Relaxed structures: Ga7AlTeSe7

One point defect at a time was put into Ga7AlTeSe7: Ga vacancy (site 4 of 7); Se vacancy (site 6 of 7); Te-on-Se antisite (site 7 of 7). The perfect cell has 48 atoms. Its lattice was held, and the atoms relaxed.

Ga7AlTeSe7 (P3m1), relaxed in r2SCAN+D3(BJ):
{"group": "P3m1", "cell": {"a": 3.795, "c": 32.493}, "sites": [["Al", "1c", "2/3", "1/3", 0.7122], ["Ga", "1a", 0, 0, 0.0345], ["Ga", "1a", 0, 0, 0.4655], ["Ga", "1a", 0, 0, 0.5404], ["Ga", "1a", 0, 0, 0.9597], ["Ga", "1b", "1/3", "2/3", 0.2064], ["Ga", "1b", "1/3", "2/3", 0.2809], ["Ga", "1c", "2/3", "1/3", 0.7886], ["Se", "1a", 0, 0, 0.1714], ["Se", "1a", 0, 0, 0.6781], ["Se", "1a", 0, 0, 0.8238], ["Se", "1b", "1/3", "2/3", 0.0695], ["Se", "1b", "1/3", "2/3", 0.9248], ["Se", "1c", "2/3", "1/3", 0.4306], ["Se", "1c", "2/3", "1/3", 0.5753], ["Te", "1a", 0, 0, 0.3233]]}

Ga7AlTeSe7 (P3m1), relaxed in rVV10:
{"group": "P3m1", "cell": {"a": 3.883, "c": 32.391}, "sites": [["Al", "1c", "2/3", "1/3", 0.2883], ["Ga", "1a", 0, 0, 0.0415], ["Ga", "1a", 0, 0, 0.4588], ["Ga", "1a", 0, 0, 0.5354], ["Ga", "1a", 0, 0, 0.965], ["Ga", "1b", "1/3", "2/3", 0.7181], ["Ga", "1b", "1/3", "2/3", 0.7944], ["Ga", "1c", "2/3", "1/3", 0.2107], ["Se", "1a", 0, 0, 0.1745], ["Se", "1a", 0, 0, 0.3228], ["Se", "1a", 0, 0, 0.8303], ["Se", "1b", "1/3", "2/3", 0.0774], ["Se", "1b", "1/3", "2/3", 0.929], ["Se", "1c", "2/3", "1/3", 0.4229], ["Se", "1c", "2/3", "1/3", 0.5713], ["Te", "1a", 0, 0, 0.6748]]}

Ga7AlTeSe7 (P3m1), relaxed in r2SCAN+D4:
{"group": "P3m1", "cell": {"a": 3.798, "c": 32.626}, "sites": [["Al", "1c", "2/3", "1/3", 0.2876], ["Ga", "1a", 0, 0, 0.0401], ["Ga", "1a", 0, 0, 0.4598], ["Ga", "1a", 0, 0, 0.5344], ["Ga", "1a", 0, 0, 0.9656], ["Ga", "1b", "1/3", "2/3", 0.7193], ["Ga", "1b", "1/3", "2/3", 0.7936], ["Ga", "1c", "2/3", "1/3", 0.2115], ["Se", "1a", 0, 0, 0.1764], ["Se", "1a", 0, 0, 0.3216], ["Se", "1a", 0, 0, 0.8284], ["Se", "1b", "1/3", "2/3", 0.0749], ["Se", "1b", "1/3", "2/3", 0.9307], ["Se", "1c", "2/3", "1/3", 0.425], ["Se", "1c", "2/3", "1/3", 0.5692], ["Te", "1a", 0, 0, 0.677]]}

A neutral Ga vacancy (site 4 of 7) in Ga7AlTeSe7 (P3m1), 48-atom cell, spin-polarized, relaxed in r2SCAN+D3(BJ):
{"group": "P31m", "cell": {"a": 6.573, "c": 32.493}, "sites": [["Al", "3c", 0, 0.3339, 0.2801], ["Ga", "1a", 0, 0, 0.0023], ["Ga", "1a", 0, 0, 0.4588], ["Ga", "1a", 0, 0, 0.5338], ["Ga", "2b", "1/3", "2/3", 0.0396], ["Ga", "2b", "1/3", "2/3", 0.4588], ["Ga", "2b", "1/3", "2/3", 0.5338], ["Ga", "2b", "1/3", "2/3", 0.9633], ["Ga", "3c", 0, 0.3337, 0.2035], ["Ga", "3c", 0, 0.6657, 0.7257], ["Ga", "3c", 0, 0.6664, 0.8004], ["Se", "1a", 0, 0, 0.1684], ["Se", "1a", 0, 0, 0.3142], ["Se", "1a", 0, 0, 0.835], ["Se", "2b", "1/3", "2/3", 0.168], ["Se", "2b", "1/3", "2/3", 0.3146], ["Se", "2b", "1/3", "2/3", 0.8354], ["Se", "3c", 0, 0.3333, 0.4237], ["Se", "3c", 0, 0.3333, 0.569], ["Se", "3c", 0, 0.6997, 0.0623], ["Se", "3c", 0, 0.6998, 0.9408], ["Te", "1a", 0, 0, 0.6828], ["Te", "2b", "1/3", "2/3", 0.6824]]}

A neutral Ga vacancy (site 4 of 7) in Ga7AlTeSe7 (P3m1), 48-atom cell, spin-polarized, relaxed in rVV10:
{"group": "P31m", "cell": {"a": 6.726, "c": 32.391}, "sites": [["Al", "3c", 0, 0.6663, 0.7187], ["Ga", "1a", 0, 0, 0.4655], ["Ga", "1a", 0, 0, 0.5424], ["Ga", "1a", 0, 0, 0.9967], ["Ga", "2b", "1/3", "2/3", 0.0376], ["Ga", "2b", "1/3", "2/3", 0.4655], ["Ga", "2b", "1/3", "2/3", 0.5424], ["Ga", "2b", "1/3", "2/3", 0.9587], ["Ga", "3c", 0, 0.3332, 0.1993], ["Ga", "3c", 0, 0.3337, 0.276], ["Ga", "3c", 0, 0.6665, 0.7966], ["Se", "1a", 0, 0, 0.1635], ["Se", "1a", 0, 0, 0.684], ["Se", "1a", 0, 0, 0.8327], ["Se", "2b", "1/3", "2/3", 0.1634], ["Se", "2b", "1/3", "2/3", 0.6838], ["Se", "2b", "1/3", "2/3", 0.833], ["Se", "3c", 0, 0.3019, 0.0611], ["Se", "3c", 0, 0.3023, 0.9347], ["Se", "3c", 0, 0.6667, 0.5784], ["Se", "3c", 0, 0.6667, 0.4293], ["Te", "1a", 0, 0, 0.32], ["Te", "2b", "1/3", "2/3", 0.3202]]}

A neutral Ga vacancy (site 4 of 7) in Ga7AlTeSe7 (P3m1), 48-atom cell, spin-polarized, relaxed in r2SCAN+D4:
{"group": "P31m", "cell": {"a": 6.578, "c": 32.626}, "sites": [["Al", "3c", 0, 0.6661, 0.7202], ["Ga", "1a", 0, 0, 0.4663], ["Ga", "1a", 0, 0, 0.541], ["Ga", "1a", 0, 0, 0.9977], ["Ga", "2b", "1/3", "2/3", 0.0365], ["Ga", "2b", "1/3", "2/3", 0.4663], ["Ga", "2b", "1/3", "2/3", 0.5411], ["Ga", "2b", "1/3", "2/3", 0.9605], ["Ga", "3c", 0, 0.3336, 0.1996], ["Ga", "3c", 0, 0.3342, 0.2741], ["Ga", "3c", 0, 0.6664, 0.7966], ["Se", "1a", 0, 0, 0.1651], ["Se", "1a", 0, 0, 0.6862], ["Se", "1a", 0, 0, 0.8315], ["Se", "2b", "1/3", "2/3", 0.1647], ["Se", "2b", "1/3", "2/3", 0.6859], ["Se", "2b", "1/3", "2/3", 0.8319], ["Se", "3c", 0, 0.3004, 0.0589], ["Se", "3c", 0, 0.3004, 0.9379], ["Se", "3c", 0, 0.6667, 0.4313], ["Se", "3c", 0, 0.6667, 0.576], ["Te", "1a", 0, 0, 0.3167], ["Te", "2b", "1/3", "2/3", 0.3171]]}

A neutral Se vacancy (site 6 of 7) in Ga7AlTeSe7 (P3m1), 48-atom cell, relaxed in r2SCAN+D3(BJ):
{"group": "P31m", "cell": {"a": 6.573, "c": 32.493}, "sites": [["Al", "3c", 0, 0.3333, 0.2868], ["Ga", "1a", 0, 0, 0.0377], ["Ga", "1a", 0, 0, 0.4605], ["Ga", "1a", 0, 0, 0.5355], ["Ga", "1a", 0, 0, 0.963], ["Ga", "2b", "1/3", "2/3", 0.0371], ["Ga", "2b", "1/3", "2/3", 0.4603], ["Ga", "2b", "1/3", "2/3", 0.5351], ["Ga", "2b", "1/3", "2/3", 0.9621], ["Ga", "3c", 0, 0.3333, 0.2103], ["Ga", "3c", 0, 0.695, 0.7231], ["Ga", "3c", 0, 0.7187, 0.7987], ["Se", "1a", 0, 0, 0.175], ["Se", "1a", 0, 0, 0.3209], ["Se", "2b", "1/3", "2/3", 0.175], ["Se", "2b", "1/3", "2/3", 0.3209], ["Se", "2b", "1/3", "2/3", 0.8279], ["Se", "3c", 0, 0.3329, 0.4253], ["Se", "3c", 0, 0.3344, 0.5703], ["Se", "3c", 0, 0.6658, 0.0723], ["Se", "3c", 0, 0.6685, 0.9274], ["Te", "1a", 0, 0, 0.6716], ["Te", "2b", "1/3", "2/3", 0.6855]]}

A neutral Se vacancy (site 6 of 7) in Ga7AlTeSe7 (P3m1), 48-atom cell, relaxed in rVV10:
{"group": "P31m", "cell": {"a": 6.726, "c": 32.391}, "sites": [["Al", "3c", 0, 0.6667, 0.7128], ["Ga", "1a", 0, 0, 0.0375], ["Ga", "1a", 0, 0, 0.4635], ["Ga", "1a", 0, 0, 0.5402], ["Ga", "1a", 0, 0, 0.9609], ["Ga", "2b", "1/3", "2/3", 0.0385], ["Ga", "2b", "1/3", "2/3", 0.4639], ["Ga", "2b", "1/3", "2/3", 0.5406], ["Ga", "2b", "1/3", "2/3", 0.9617], ["Ga", "3c", 0, 0.2825, 0.2], ["Ga", "3c", 0, 0.3065, 0.2779], ["Ga", "3c", 0, 0.6667, 0.7906], ["Se", "1a", 0, 0, 0.6783], ["Se", "1a", 0, 0, 0.8269], ["Se", "2b", "1/3", "2/3", 0.1697], ["Se", "2b", "1/3", "2/3", 0.6783], ["Se", "2b", "1/3", "2/3", 0.8268], ["Se", "3c", 0, 0.3312, 0.0741], ["Se", "3c", 0, 0.3344, 0.9255], ["Se", "3c", 0, 0.6653, 0.4277], ["Se", "3c", 0, 0.6672, 0.5764], ["Te", "1a", 0, 0, 0.3304], ["Te", "2b", "1/3", "2/3", 0.3166]]}

A neutral Se vacancy (site 6 of 7) in Ga7AlTeSe7 (P3m1), 48-atom cell, relaxed in r2SCAN+D4:
{"group": "P31m", "cell": {"a": 6.578, "c": 32.626}, "sites": [["Al", "3c", 0, 0.6667, 0.7134], ["Ga", "1a", 0, 0, 0.037], ["Ga", "1a", 0, 0, 0.4645], ["Ga", "1a", 0, 0, 0.5393], ["Ga", "1a", 0, 0, 0.9625], ["Ga", "2b", "1/3", "2/3", 0.0378], ["Ga", "2b", "1/3", "2/3", 0.4649], ["Ga", "2b", "1/3", "2/3", 0.5395], ["Ga", "2b", "1/3", "2/3", 0.9631], ["Ga", "3c", 0, 0.2817, 0.2013], ["Ga", "3c", 0, 0.3052, 0.2767], ["Ga", "3c", 0, 0.6667, 0.7897], ["Se", "1a", 0, 0, 0.6795], ["Se", "1a", 0, 0, 0.8249], ["Se", "2b", "1/3", "2/3", 0.1722], ["Se", "2b", "1/3", "2/3", 0.6795], ["Se", "2b", "1/3", "2/3", 0.8248], ["Se", "3c", 0, 0.3316, 0.0724], ["Se", "3c", 0, 0.3341, 0.9281], ["Se", "3c", 0, 0.6657, 0.4299], ["Se", "3c", 0, 0.667, 0.5743], ["Te", "1a", 0, 0, 0.328], ["Te", "2b", "1/3", "2/3", 0.3141]]}

A neutral Te-on-Se antisite (site 7 of 7) in Ga7AlTeSe7 (P3m1), 48-atom cell, relaxed in r2SCAN+D3(BJ):
{"group": "P31m", "cell": {"a": 6.573, "c": 32.493}, "sites": [["Al", "1a", 0, 0, 0.286], ["Al", "2b", "1/3", "2/3", 0.2857], ["Ga", "1a", 0, 0, 0.2096], ["Ga", "2b", "1/3", "2/3", 0.2094], ["Ga", "3c", 0, 0.3334, 0.7945], ["Ga", "3c", 0, 0.3334, 0.7201], ["Ga", "3c", 0, 0.6546, 0.4618], ["Ga", "3c", 0, 0.6629, 0.5365], ["Ga", "3c", 0, 0.6667, 0.0398], ["Ga", "3c", 0, 0.6667, 0.965], ["Se", "1a", 0, 0, 0.5701], ["Se", "2b", "1/3", "2/3", 0.426], ["Se", "2b", "1/3", "2/3", 0.5721], ["Se", "3c", 0, 0.3333, 0.9301], ["Se", "3c", 0, 0.3333, 0.0747], ["Se", "3c", 0, 0.6659, 0.3199], ["Se", "3c", 0, 0.6667, 0.8295], ["Se", "3c", 0, 0.6669, 0.1743], ["Te", "1a", 0, 0, 0.4211], ["Te", "3c", 0, 0.6668, 0.6776]]}

A neutral Te-on-Se antisite (site 7 of 7) in Ga7AlTeSe7 (P3m1), 48-atom cell, relaxed in rVV10:
{"group": "P31m", "cell": {"a": 6.726, "c": 32.391}, "sites": [["Al", "1a", 0, 0, 0.7135], ["Al", "2b", "1/3", "2/3", 0.7137], ["Ga", "1a", 0, 0, 0.791], ["Ga", "2b", "1/3", "2/3", 0.7912], ["Ga", "3c", 0, 0.3333, 0.0355], ["Ga", "3c", 0, 0.3333, 0.959], ["Ga", "3c", 0, 0.337, 0.4626], ["Ga", "3c", 0, 0.345, 0.539], ["Ga", "3c", 0, 0.6665, 0.2811], ["Ga", "3c", 0, 0.6666, 0.2049], ["Se", "1a", 0, 0, 0.428], ["Se", "2b", "1/3", "2/3", 0.4261], ["Se", "2b", "1/3", "2/3", 0.5757], ["Se", "3c", 0, 0.3331, 0.8272], ["Se", "3c", 0, 0.3333, 0.169], ["Se", "3c", 0, 0.3343, 0.6791], ["Se", "3c", 0, 0.6667, 0.9232], ["Se", "3c", 0, 0.6667, 0.0713], ["Te", "1a", 0, 0, 0.5805], ["Te", "3c", 0, 0.3331, 0.3243]]}

A neutral Te-on-Se antisite (site 7 of 7) in Ga7AlTeSe7 (P3m1), 48-atom cell, relaxed in r2SCAN+D4:
{"group": "P31m", "cell": {"a": 6.578, "c": 32.626}, "sites": [["Al", "1a", 0, 0, 0.7143], ["Al", "2b", "1/3", "2/3", 0.7145], ["Ga", "1a", 0, 0, 0.7904], ["Ga", "2b", "1/3", "2/3", 0.7906], ["Ga", "3c", 0, 0.3333, 0.0349], ["Ga", "3c", 0, 0.3333, 0.9604], ["Ga", "3c", 0, 0.337, 0.4636], ["Ga", "3c", 0, 0.3452, 0.538], ["Ga", "3c", 0, 0.6666, 0.2797], ["Ga", "3c", 0, 0.6666, 0.2055], ["Se", "1a", 0, 0, 0.4301], ["Se", "2b", "1/3", "2/3", 0.4281], ["Se", "2b", "1/3", "2/3", 0.5736], ["Se", "3c", 0, 0.3331, 0.8256], ["Se", "3c", 0, 0.3333, 0.1707], ["Se", "3c", 0, 0.3341, 0.6805], ["Se", "3c", 0, 0.6667, 0.9256], ["Se", "3c", 0, 0.6667, 0.0696], ["Te", "1a", 0, 0, 0.5786], ["Te", "3c", 0, 0.3332, 0.322]]}
